Relaxed structures: LaGaO3

In LaGaO3, one La atom in 8 was replaced by Ca, Ti or Y. All runs used one cell of 40 atoms, in which the atoms and the lattice relaxed.

Ca substituting for La in LaGaO3 (Pnma), 1 in 8, spin-polarized, relaxed in r2SCAN:
40
Lattice="-5.4741 0 -5.5184 5.4805 0 -5.5248 5.4773 -7.7682 -0.0032" pbc="T T T"
O 1.492 -3.597 -9.787
O -1.244 -0.288 -9.55
O 2.792 -5.822 -8.659
La 5.377 -5.82 -8.257
Ga 2.764 -3.864 -8.284
La 0.095 -1.942 -8.306
O 2.62 -1.942 -7.89
O 6.728 -7.473 -7.02
O 1.265 -7.446 -7.009
O 1.251 -4.18 -7.017
O 6.743 -4.206 -7.012
O 3.997 -7.49 -6.787
O 9.449 -7.458 -6.775
O 3.972 -4.195 -6.772
O 5.422 -1.942 -5.964
O -0.026 -1.942 -5.916
Ga 5.479 -3.855 -5.555
La 2.633 -5.825 -5.545
La 8.111 -5.827 -5.548
Ga 0.002 -3.872 -5.493
La -2.616 -1.942 -5.48
La 2.839 -1.942 -5.501
Ga 0.002 -0.012 -5.493
O 0.031 -5.828 -5.139
O 5.508 -5.824 -5.143
O 1.509 -3.615 -4.271
O -3.988 -0.287 -4.262
O 1.509 -0.27 -4.271
O -1.235 -3.567 -4.002
O 4.23 -3.596 -4.032
O -1.235 -0.317 -4.002
O 2.789 -5.83 -3.137
Ga 2.721 -3.867 -2.759
Ca 0.171 -1.942 -2.832
Ga -2.717 -0.02 -2.759
Ga 2.721 -0.017 -2.759
La 5.374 -5.832 -2.736
O 2.71 -1.942 -2.373
O 3.993 -4.162 -1.265
Ga -0.001 -0.029 -0.03

Ca substituting for La in LaGaO3 (Pnma), 1 in 8, spin-polarized, relaxed in PBEsol:
40
Lattice="-5.48 0 -5.4945 5.4825 0 -5.497 5.4812 -7.7468 -0.0013" pbc="T T T"
O 1.522 -3.564 -9.774
O -1.215 -0.305 -9.474
O 2.807 -5.806 -8.638
La 0.124 -1.937 -8.276
La 5.337 -5.806 -8.205
Ga 2.762 -3.854 -8.246
O 2.596 -1.937 -7.83
O 6.699 -7.432 -7.017
O 1.218 -4.188 -7.016
O 6.716 -4.218 -7.007
O 3.966 -7.45 -6.721
O 9.423 -7.417 -6.71
O 3.942 -4.203 -6.709
O 5.391 -1.937 -5.967
O -0.043 -1.937 -5.908
La 2.592 -5.81 -5.528
La 8.073 -5.811 -5.529
Ga 0.001 -3.864 -5.464
Ga 5.482 -3.841 -5.527
La 2.876 -1.937 -5.465
Ga 0.001 -0.009 -5.464
La -2.573 -1.937 -5.442
O 0.046 -5.815 -5.093
O 5.527 -5.806 -5.094
O 1.547 -3.592 -4.289
O -3.961 -0.309 -4.277
O 1.547 -0.281 -4.289
O 4.265 -3.568 -3.979
O -1.203 -3.534 -3.948
O -1.203 -0.34 -3.948
O 2.806 -5.815 -3.143
Ca 0.209 -1.937 -2.829
La 5.336 -5.814 -2.71
Ga 2.722 -3.857 -2.746
Ga -2.721 -0.02 -2.749
Ga 2.722 -0.016 -2.746
O 2.696 -1.937 -2.339
O 6.714 -7.402 -1.511
O 3.965 -4.17 -1.226
Ga -0.001 -0.032 -0.03

Ti substituting for La in LaGaO3 (Pnma), 1 in 8, spin-polarized, relaxed in r2SCAN:
40
Lattice="-5.4816 0 -5.4821 5.492 0 -5.4925 5.4868 -7.75 -0.0052" pbc="T T T"
O 1.53 -3.6 -9.765
O 2.833 -5.809 -8.639
La 5.375 -5.833 -8.201
Ga 2.806 -3.835 -8.222
La 0.138 -1.937 -8.241
O 2.541 -1.937 -7.852
O 6.736 -7.465 -6.967
O 1.254 -7.347 -6.988
O 6.741 -4.278 -6.993
O 1.249 -4.16 -6.962
O 3.957 -7.521 -6.693
O 9.431 -7.417 -6.691
O 3.944 -4.208 -6.686
O 5.451 -1.937 -6.17
O -0.052 -1.937 -5.899
Ga 5.497 -3.825 -5.573
La 2.602 -5.812 -5.538
La 8.089 -5.813 -5.543
Ga -0.008 -3.851 -5.453
La 2.911 -1.937 -5.526
Ga -0.008 -0.024 -5.453
La -2.602 -1.937 -5.42
O 0.018 -5.776 -5.077
O 5.505 -5.849 -5.083
O -3.962 -0.275 -4.273
O 1.433 -3.433 -4.159
O 1.433 -0.442 -4.159
O 4.24 -3.529 -4.01
O 4.24 -0.346 -4.01
O -1.089 -3.402 -3.818
O -1.089 -0.473 -3.818
O 2.828 -5.816 -3.151
Ti 0.402 -1.937 -3.069
La 5.369 -5.791 -2.713
Ga 2.727 -3.856 -2.729
Ga -2.686 -0.04 -2.73
Ga 2.727 -0.019 -2.729
O 2.492 -1.937 -2.324
O 3.951 -4.104 -1.205
Ga 0.005 -0.05 -0.081

Ti substituting for La in LaGaO3 (Pnma), 1 in 8, spin-polarized, relaxed in PBEsol:
40
Lattice="-5.4825 0 -5.4641 5.4807 0 -5.4623 5.4816 -7.7337 0.0009" pbc="T T T"
O 1.54 -3.573 -9.742
O -1.229 -0.369 -9.436
O 2.838 -5.796 -8.617
Ga 2.797 -3.829 -8.182
La 0.158 -1.933 -8.213
La 5.33 -5.829 -8.15
O 2.525 -1.933 -7.798
O 6.702 -7.436 -6.952
O 1.229 -7.301 -6.975
O 6.711 -4.3 -6.974
O 1.22 -4.164 -6.953
O 3.925 -7.489 -6.636
O 9.396 -7.387 -6.632
O 3.914 -4.214 -6.632
O 5.424 -1.933 -6.189
O -0.076 -1.933 -5.892
La 2.56 -5.801 -5.517
La 8.042 -5.799 -5.516
Ga 5.487 -3.813 -5.548
La 2.923 -1.933 -5.488
Ga -0.012 -3.846 -5.425
La -2.565 -1.933 -5.388
Ga -0.012 -0.021 -5.425
O 0.027 -5.77 -5.037
O 5.508 -5.831 -5.036
O -3.941 -0.294 -4.28
O 1.447 -3.407 -4.16
O 1.447 -0.46 -4.16
O 4.253 -3.498 -3.972
O -1.061 -3.374 -3.775
O -1.061 -0.492 -3.775
O 2.839 -5.805 -3.154
Ti 0.396 -1.933 -3.047
La 5.331 -5.771 -2.687
Ga 2.719 -3.843 -2.715
Ga -2.684 -0.038 -2.72
Ga 2.719 -0.024 -2.715
O 2.456 -1.933 -2.28
O 3.926 -4.112 -1.173
Ga 0.007 -0.054 -0.085

Y substituting for La in LaGaO3 (Pnma), 1 in 8, relaxed in r2SCAN:
40
Lattice="-5.4999 0 -5.4852 5.5142 0 -5.4996 5.507 -7.7687 -0.0072" pbc="T T T"
O 1.55 -3.604 -9.782
O -1.207 -0.316 -9.47
O 2.835 -5.825 -8.63
La 0.155 -1.942 -8.251
La 5.382 -5.826 -8.213
Ga 2.786 -3.868 -8.238
O 2.638 -1.942 -7.86
O 6.737 -7.479 -7.016
O 1.23 -4.174 -7.009
O 6.721 -4.176 -7.047
O 3.969 -7.512 -6.698
O 9.463 -7.457 -6.702
O 3.956 -4.196 -6.695
O 5.457 -1.942 -6.036
O -0.038 -1.942 -5.874
La 2.606 -5.827 -5.538
La 8.113 -5.826 -5.546
Ga 0.005 -3.874 -5.47
Ga 5.508 -3.864 -5.53
La 2.903 -1.942 -5.489
Ga 0.005 -0.01 -5.47
La -2.594 -1.942 -5.437
O 0.045 -5.816 -5.11
O 5.552 -5.837 -5.117
O -3.964 -0.281 -4.282
O 1.518 -3.552 -4.242
O 1.518 -0.333 -4.242
O 4.293 -3.568 -3.984
O -1.152 -3.512 -3.884
O -1.152 -0.372 -3.884
O 2.828 -5.828 -3.138
Ga 2.757 -3.878 -2.75
Y 0.276 -1.942 -2.838
Ga 2.757 -0.006 -2.75
La 5.375 -5.827 -2.721
Ga -2.729 -0.016 -2.738
O 2.625 -1.942 -2.362
O 6.714 -7.477 -1.555
O 3.962 -4.141 -1.206
Ga -0.006 -0.02 -0.031

Y substituting for La in LaGaO3 (Pnma), 1 in 8, relaxed in PBEsol:
40
Lattice="-5.4988 0 -5.4648 5.5106 0 -5.4767 5.5047 -7.7496 -0.0059" pbc="T T T"
O 1.568 -3.574 -9.763
O -1.187 -0.334 -9.414
O 2.845 -5.811 -8.619
La 5.345 -5.811 -8.171
Ga 2.782 -3.86 -8.205
La 0.184 -1.937 -8.226
O 2.621 -1.937 -7.807
O 6.712 -7.442 -7.008
O 1.207 -4.183 -7.002
O 6.698 -4.184 -7.038
O 3.946 -7.47 -6.65
O 9.437 -7.418 -6.654
O 3.932 -4.206 -6.648
O 5.433 -1.937 -6.039
O -0.055 -1.937 -5.873
La 2.569 -5.816 -5.523
La 8.074 -5.809 -5.529
Ga 5.505 -3.853 -5.508
La 2.93 -1.937 -5.458
Ga 0.004 -3.867 -5.448
La -2.559 -1.937 -5.407
Ga 0.004 -0.008 -5.448
O 0.061 -5.804 -5.068
O 5.565 -5.82 -5.074
O -3.942 -0.301 -4.286
O 1.537 -3.521 -4.245
O 1.537 -0.353 -4.245
O 4.311 -3.54 -3.949
O -1.13 -3.487 -3.848
O -1.13 -0.388 -3.848
O 2.839 -5.814 -3.148
Y 0.301 -1.937 -2.834
La 5.339 -5.813 -2.7
Ga 2.757 -3.868 -2.739
Ga -2.729 -0.015 -2.728
Ga 2.757 -0.006 -2.739
O 2.615 -1.937 -2.327
O 6.693 -7.441 -1.567
O 3.94 -4.154 -1.18
Ga -0.005 -0.022 -0.031
